CsRb2Fe3F9 (P63/mmc)

The starting structure is that of CsFeF3 (P63/mmc), with the Cs on one of its sites replaced by Rb.

Method
VASP relaxed the atoms and the lattice in PBE+U, with PBE PAW potentials (F, Fe_pv, Rb_sv, Cs_sv), a 520 eV cutoff, Gaussian smearing of 0.05 eV, U = 5.3 eV on Fe d and 4×4×2 k-points along the computed cell's own vectors. r2SCAN was run once at that geometry, with no U, from the same starting spins. The spins are collinear and spin–orbit coupling is left out, so no moment has an orbital part. An atom's moment is the part within a sphere round it, so the atoms' moments needn't add up to the cell's. In a test, such moments on V to Ni lay typically 0.2 to 0.4 μB from measured ordered moments. In a test, a search of spin orders like the one below ended with antiparallel spins for three in four known antiferromagnets, and with parallel ones for seven in eight ferromagnets.

Computing times, on virtual CPUs of a shared Intel Xeon server
Method | k-points | Work | Runs | Total CPU time
PBE+U (VASP) | 4×4×2 | 1 cell of 30 atoms, relaxed | 7 | 11 h
r2SCAN (VASP) | 4×4×2 | 1 cell of 30 atoms, fixed geometry | 1 | 2.7 h
A total includes any relaxation, mostly from another method's geometry, and further runs for band edges, spin states, other properties or references, whose cells and meshes can differ.

The PBE+U formation energy is against the pure elements, each relaxed by the same method but with no U on Fe. It includes the fitted corrections of Wang et al. (2021) that the Materials Project uses: −0.462 eV for each F and −2.256 eV for each Fe. In a test on known compounds, such values lay typically 0.05 eV per atom from measured enthalpies, and over 0.18 in one case of ten. It doesn't show whether the crystal is stable against other compounds.

Results
Net spin moment of the 30-atom cell: PBE+U gives 0.00 μB, r2SCAN gives 0.00 μB
Formation energy: PBE+U gives −2.776 eV/atom
Volume: PBE+U gives 16.27 Å³ per atom

In PBE+U the state given has antiparallel spins that cancel, and a gap at the computed k-points. Its spins started with sizes of 5 μB on Fe. The crystal was first relaxed from a start with parallel spins, and two other patterns of signs were then tried at that geometry. The lower lay 14 meV per atom of Fe below the first state, so it was relaxed in its turn and is the one given. The first had parallel spins, with a net moment of 24.00 μB for this cell. An order that wasn't tried may lie lower. The relaxation kept the symmetry of the atoms and their starting spins. Any distortions of under 0.02 Å were then averaged out.

Structure
The crystal is hexagonal (P63/mmc). Its 30-atom cell in POSCAR format:
CsRb2Fe3F9
1.0
6.2009 0 0
-3.1005 5.3702 0
0 0 14.656
F Fe Rb Cs
18 6 4 2
Direct
0.1676 0.8324 0.5774
0.1676 0.3352 0.9226
0.6648 0.8324 0.9226
0.1676 0.8324 0.9226
0.8324 0.1676 0.4226
0.3352 0.1676 0.0774
0.0356 0.5178 0.75
0.5178 0.0356 0.25
0.5178 0.4822 0.25
0.4822 0.5178 0.75
0.4822 0.9644 0.75
0.9644 0.4822 0.25
0.6648 0.8324 0.5774
0.8324 0.6648 0.0774
0.8324 0.1676 0.0774
0.3352 0.1676 0.4226
0.1676 0.3352 0.5774
0.8324 0.6648 0.4226
0 0 0.5
0.6667 0.3333 0.1528
0.3333 0.6667 0.6528
0.3333 0.6667 0.8472
0.6667 0.3333 0.3472
0 0 0
0.6667 0.3333 0.5958
0.3333 0.6667 0.0958
0.3333 0.6667 0.4042
0.6667 0.3333 0.9042
0 0 0.75
0 0 0.25

Spin moments in μB, in the same order of atoms:
PBE+U: 0.00 0.00 0.00 0.00 0.00 0.00 0.00 0.00 0.00 0.00 0.00 0.00 0.00 0.00 0.00 0.00 0.00 0.00 3.77 3.77 −3.77 3.77 −3.77 −3.77 0.00 0.00 0.00 0.00 0.00 0.00
r2SCAN: 0.00 0.00 0.00 0.00 0.00 0.00 0.00 0.00 0.00 0.00 0.00 0.00 0.00 0.00 0.00 0.00 0.00 0.00 3.67 3.68 −3.68 3.68 −3.68 −3.67 0.00 0.00 0.00 0.00 0.00 0.00